Relaxed structures: Mg2TiO4

Shear strain was applied to Mg2TiO4 between [1-100] and [0001]. The strain is the decrease of the right angle between them, in hundredths of a radian. Only the atoms relaxed in the strained cells.

Mg2TiO4 (P-3m1), relaxed in r2SCAN+D3(BJ)-ATM:
{"group": "P-3m1", "cell": {"a": 5.975, "c": 5.073}, "sites": [["Mg", "1a", 0, 0, 0], ["Mg", "3f", 0, 0.5, 0.5], ["O", "2d", "1/3", "2/3", 0.6948], ["O", "6i", 0.1795, 0.359, 0.2291], ["Ti", "2d", "1/3", "2/3", 0.0573]]}

Mg2TiO4 (P-3m1), +1.5% shear strain between [1-100] and [0001], relaxed in r2SCAN:
{"group": "C2/m", "cell": {"a": 10.393, "b": 6.0, "c": 5.083, "beta": 90.86}, "sites": [["Mg", "2a", 0, 0, 0], ["Mg", "2d", 0, 0.5, 0.5], ["Mg", "4f", 0.25, 0.25, 0.5], ["O", "4i", 0.1675, 0.5, 0.695], ["O", "4i", 0.1808, 0, 0.7708], ["O", "8j", 0.0891, 0.2701, 0.2286], ["Ti", "4i", 0.1652, 0.5, 0.0574]]}

Mg2TiO4 (P-3m1), +1.5% shear strain between [1-100] and [0001], relaxed in PBEsol:
{"group": "C2/m", "cell": {"a": 10.398, "b": 6.003, "c": 5.08, "beta": 90.86}, "sites": [["Mg", "2a", 0, 0, 0], ["Mg", "2d", 0, 0.5, 0.5], ["Mg", "4f", 0.25, 0.25, 0.5], ["O", "4i", 0.1675, 0.5, 0.6958], ["O", "4i", 0.1807, 0, 0.7712], ["O", "8j", 0.089, 0.27, 0.2283], ["Ti", "4i", 0.1651, 0.5, 0.0579]]}

Mg2TiO4 (P-3m1), +3% shear strain between [1-100] and [0001], relaxed in r2SCAN:
{"group": "C2/m", "cell": {"a": 10.394, "b": 6.0, "c": 5.083, "beta": 91.72}, "sites": [["Mg", "2a", 0, 0, 0], ["Mg", "2d", 0, 0.5, 0.5], ["Mg", "4f", 0.25, 0.25, 0.5], ["O", "4i", 0.1683, 0.5, 0.6952], ["O", "4i", 0.1815, 0, 0.7702], ["O", "8j", 0.0882, 0.2702, 0.2284], ["Ti", "4i", 0.1638, 0.5, 0.0573]]}

Mg2TiO4 (P-3m1), +3% shear strain between [1-100] and [0001], relaxed in PBEsol:
{"group": "C2/m", "cell": {"a": 10.399, "b": 6.003, "c": 5.08, "beta": 91.72}, "sites": [["Mg", "2a", 0, 0, 0], ["Mg", "2d", 0, 0.5, 0.5], ["Mg", "4f", 0.25, 0.25, 0.5], ["O", "4i", 0.1684, 0.5, 0.696], ["O", "4i", 0.1815, 0, 0.7705], ["O", "8j", 0.0882, 0.2701, 0.2281], ["Ti", "4i", 0.1637, 0.5, 0.0578]]}

Mg2TiO4 (P-3m1), +4.5% shear strain between [1-100] and [0001], relaxed in r2SCAN:
{"group": "C2/m", "cell": {"a": 10.395, "b": 6.0, "c": 5.084, "beta": 92.58}, "sites": [["Mg", "2a", 0, 0, 0], ["Mg", "2d", 0, 0.5, 0.5], ["Mg", "4f", 0.25, 0.25, 0.5], ["O", "4i", 0.1692, 0.5, 0.6955], ["O", "4i", 0.1823, 0, 0.7694], ["O", "8j", 0.0875, 0.2703, 0.2282], ["Ti", "4i", 0.1625, 0.5, 0.0571]]}

Mg2TiO4 (P-3m1), +4.5% shear strain between [1-100] and [0001], relaxed in PBEsol:
{"group": "C2/m", "cell": {"a": 10.4, "b": 6.003, "c": 5.081, "beta": 92.58}, "sites": [["Mg", "2a", 0, 0, 0], ["Mg", "2d", 0, 0.5, 0.5], ["Mg", "4f", 0.25, 0.25, 0.5], ["O", "4i", 0.1692, 0.5, 0.6963], ["O", "4i", 0.1823, 0, 0.7697], ["O", "8j", 0.0874, 0.2703, 0.2279], ["Ti", "4i", 0.1624, 0.5, 0.0576]]}

Mg2TiO4 (P-3m1), +4.5% shear strain between [1-100] and [0001], relaxed in r2SCAN+D3(BJ)-ATM:
{"group": "C2/m", "cell": {"a": 10.352, "b": 5.975, "c": 5.074, "beta": 92.58}, "sites": [["Mg", "2a", 0, 0, 0], ["Mg", "2d", 0, 0.5, 0.5], ["Mg", "4f", 0.25, 0.25, 0.5], ["O", "4i", 0.1693, 0.5, 0.6954], ["O", "4i", 0.1818, 0, 0.7694], ["O", "8j", 0.0871, 0.2698, 0.2287], ["Ti", "4i", 0.1624, 0.5, 0.0569]]}
